Relaxed structures: NiP2

In NiP2, every Ni atom was replaced by Pd or Pt. Each began in the structure of NiP2, and the atoms and the lattice relaxed within its symmetry.

PdP2 (C2/c), held on the lattice of NiP2, relaxed in PBEsol (Quantum ESPRESSO):
{"group": "C2/c", "cell": {"a": 6.315, "b": 5.568, "c": 5.579, "beta": 119.71}, "sites": [["P", "8f", 0.1943, 0.3773, 0.8388], ["Pd", "4d", 0.25, 0.25, 0.5]]}
